Computed properties of V6GaN (R-3)

V6GaN was derived from Ti6GaN (R-3) by replacing Ti by V.

We optimised the atoms and lattice with plane-wave r2SCAN in VASP, keeping the symmetry. We then ran the hybrid HSE06 (VASP) on the result. For comparison we relaxed it with PBEsol (VASP) and the machine-learned potential MACE-MPA-0.

Computing times, on virtual CPUs of a shared Intel Xeon server
Method | k-points | One run
r2SCAN (VASP) | 8×8×8 | not given
PBEsol (VASP) | 8×8×8 | not given
SCAN+rVV10 (VASP) | 8×8×8 | not given
HSE06 (VASP) | 6×6×6 | not given
MACE-MPA-0 | n/a | under 1 s on 1 CPU
PBEsol+DMFT (w2dynamics) | 8×8×8 | 7.7 min on 8 CPUs
One run is the wall time to compute the 8-atom cell from scratch, at fixed geometry with those k-points, plus any analysis of its bands, orbitals and charges, which differs between methods. HSE06 (VASP) takes its exact exchange from every second k-point along each axis. DMFT's k-points and times are for primitive cells, which can have fewer atoms, and one run covers its bands and all the iterations of its loop.

HSE06 tends to make a metal's bands too wide and its moments too large, so a GGA is often nearer to measurement. The density of states is a broadened average over interpolated bands, and can be 20% or more from the value at the Fermi level itself.

The crystal is trigonal, R-3 (No. 148, hexagonal axes), with a = 7.250 Å, c = 6.634 Å. Its sites are N 3b (0, 0, 1/2); V 18f (0.4146, 0.1552, 0.003); Ga 3a (0, 0, 0).

At 0 K, MACE-MPA-0 finds no imaginary vibration in a supercell of 64 atoms.

Property | Method and value
Formation energy (eV/atom) | r2SCAN gives −0.442, PBEsol gives −0.431, MACE-MPA-0 gives −0.382
Volume per atom (Å³) | r2SCAN gives 12.58, PBEsol gives 12.30, MACE-MPA-0 gives 12.78
Bulk modulus (GPa) | MACE-MPA-0 gives 131
Density of states at E_F (states/eV per atom) | r2SCAN gives 0.91, HSE06 gives 0.55, PBEsol gives 0.97

It has no band gap in r2SCAN, and the states at the Fermi level are mainly V d. It has none in HSE06 either. Dynamical mean-field theory (PBEsol+DMFT in w2dynamics; U = 5.8 eV and J = 0.64 eV on V d; a static U of 6 eV on N p) describes the paramagnet at 600 K. Such results depend on U and J, and some true Mott insulators stay metals. The paramagnet is a Fermi liquid. It has a mass enhancement of 1.4 and no large unscreened d moment.